Relaxed structures: Cd3SSe2

In Cd3SSe2, one Se atom in 12 (site 2 of 2) was replaced by P, As or Te. All runs used one cell of 36 atoms, in which the atoms and the lattice relaxed.

P substituting for Se (site 2 of 2) in Cd3SSe2 (P31m), 1 in 12, relaxed in r2SCAN (VASP):
{"group": "R3m", "cell": {"a": 12.801, "c": 20.952}, "sites": [["Cd", "3a", 0, 0, 0.0065], ["Cd", "3a", 0, 0, 0.3323], ["Cd", "3a", 0, 0, 0.6653], ["Cd", "9b", 0.1035, 0.5517, 0.4966], ["Cd", "9b", 0.1041, 0.552, 0.1647], ["Cd", "9b", 0.108, 0.216, 0.1624], ["Cd", "18c", 0.0001, 0.3352, 0.6712], ["P", "3a", 0, 0, 0.1257], ["S", "18c", 0.0001, 0.3348, 0.7928], ["Se", "3a", 0, 0, 0.4592], ["Se", "3a", 0, 0, 0.7919], ["Se", "9b", 0.1079, 0.554, 0.2917], ["Se", "9b", 0.1082, 0.5541, 0.9575], ["Se", "9b", 0.1111, 0.2222, 0.9571]]}

P substituting for Se (site 2 of 2) in Cd3SSe2 (P31m), 1 in 12, relaxed in PBEsol (VASP):
{"group": "R3m", "cell": {"a": 12.689, "c": 20.784}, "sites": [["Cd", "3a", 0, 0, 0.0066], ["Cd", "3a", 0, 0, 0.3323], ["Cd", "3a", 0, 0, 0.6653], ["Cd", "9b", 0.1032, 0.5516, 0.4966], ["Cd", "9b", 0.1039, 0.5519, 0.1646], ["Cd", "9b", 0.1081, 0.2162, 0.1623], ["Cd", "18c", 0, 0.3351, 0.6714], ["P", "3a", 0, 0, 0.1258], ["S", "18c", 0.0002, 0.335, 0.7928], ["Se", "3a", 0, 0, 0.4592], ["Se", "3a", 0, 0, 0.7919], ["Se", "9b", 0.1079, 0.5539, 0.2916], ["Se", "9b", 0.1081, 0.5541, 0.9574], ["Se", "9b", 0.1111, 0.2221, 0.957]]}

As substituting for Se (site 2 of 2) in Cd3SSe2 (P31m), 1 in 12, spin-polarized, relaxed in r2SCAN (VASP):
{"group": "R3m", "cell": {"a": 12.83, "c": 20.981}, "sites": [["As", "3a", 0, 0, 0.1257], ["Cd", "3a", 0, 0, 0.0026], ["Cd", "3a", 0, 0, 0.3322], ["Cd", "3a", 0, 0, 0.6654], ["Cd", "9b", 0.1035, 0.5518, 0.4964], ["Cd", "9b", 0.1045, 0.5522, 0.1648], ["Cd", "9b", 0.1105, 0.5553, 0.8305], ["Cd", "18c", 0.0006, 0.3351, 0.6712], ["S", "18c", 0.0011, 0.334, 0.126], ["Se", "3a", 0, 0, 0.4591], ["Se", "3a", 0, 0, 0.7919], ["Se", "9b", 0.1079, 0.5539, 0.9584], ["Se", "9b", 0.1082, 0.5541, 0.2917], ["Se", "9b", 0.1097, 0.5548, 0.6233]]}

As substituting for Se (site 2 of 2) in Cd3SSe2 (P31m), 1 in 12, spin-polarized, relaxed in PBEsol (VASP):
{"group": "R3m", "cell": {"a": 12.722, "c": 20.81}, "sites": [["As", "3a", 0, 0, 0.1259], ["Cd", "3a", 0, 0, 0.0027], ["Cd", "3a", 0, 0, 0.332], ["Cd", "3a", 0, 0, 0.6655], ["Cd", "9b", 0.1033, 0.5516, 0.4965], ["Cd", "9b", 0.1043, 0.5522, 0.1646], ["Cd", "9b", 0.1101, 0.5551, 0.8303], ["Cd", "18c", 0.0004, 0.335, 0.6713], ["S", "18c", 0.001, 0.334, 0.126], ["Se", "3a", 0, 0, 0.459], ["Se", "3a", 0, 0, 0.7921], ["Se", "9b", 0.1077, 0.5539, 0.9582], ["Se", "9b", 0.1082, 0.5541, 0.2916], ["Se", "9b", 0.1097, 0.5548, 0.6234]]}

Te substituting for Se (site 2 of 2) in Cd3SSe2 (P31m), 1 in 12, relaxed in r2SCAN (VASP):
{"group": "R3m", "cell": {"a": 12.895, "c": 21.028}, "sites": [["Cd", "3a", 0, 0, 0.3319], ["Cd", "3a", 0, 0, 0.6661], ["Cd", "3a", 0, 0, 0.991], ["Cd", "9b", 0.0949, 0.5474, 0.8337], ["Cd", "9b", 0.1033, 0.5517, 0.4963], ["Cd", "9b", 0.1051, 0.5525, 0.1647], ["Cd", "18c", 0.0011, 0.3342, 0.6711], ["S", "18c", 0.0005, 0.3354, 0.1259], ["Se", "3a", 0, 0, 0.4591], ["Se", "3a", 0, 0, 0.7927], ["Se", "9b", 0.1062, 0.5531, 0.6229], ["Se", "9b", 0.1076, 0.5538, 0.96], ["Se", "9b", 0.1089, 0.5545, 0.2918], ["Te", "3a", 0, 0, 0.1245]]}

Te substituting for Se (site 2 of 2) in Cd3SSe2 (P31m), 1 in 12, relaxed in PBEsol (VASP):
{"group": "R3m", "cell": {"a": 12.785, "c": 20.863}, "sites": [["Cd", "3a", 0, 0, 0.3318], ["Cd", "3a", 0, 0, 0.6662], ["Cd", "3a", 0, 0, 0.9911], ["Cd", "9b", 0.0949, 0.5475, 0.8335], ["Cd", "9b", 0.1031, 0.5516, 0.4964], ["Cd", "9b", 0.105, 0.5525, 0.1647], ["Cd", "18c", 0.001, 0.334, 0.6712], ["S", "18c", 0.0005, 0.3354, 0.1259], ["Se", "3a", 0, 0, 0.459], ["Se", "3a", 0, 0, 0.7928], ["Se", "9b", 0.1062, 0.5531, 0.6229], ["Se", "9b", 0.1075, 0.5538, 0.9597], ["Se", "9b", 0.109, 0.5545, 0.2918], ["Te", "3a", 0, 0, 0.1245]]}
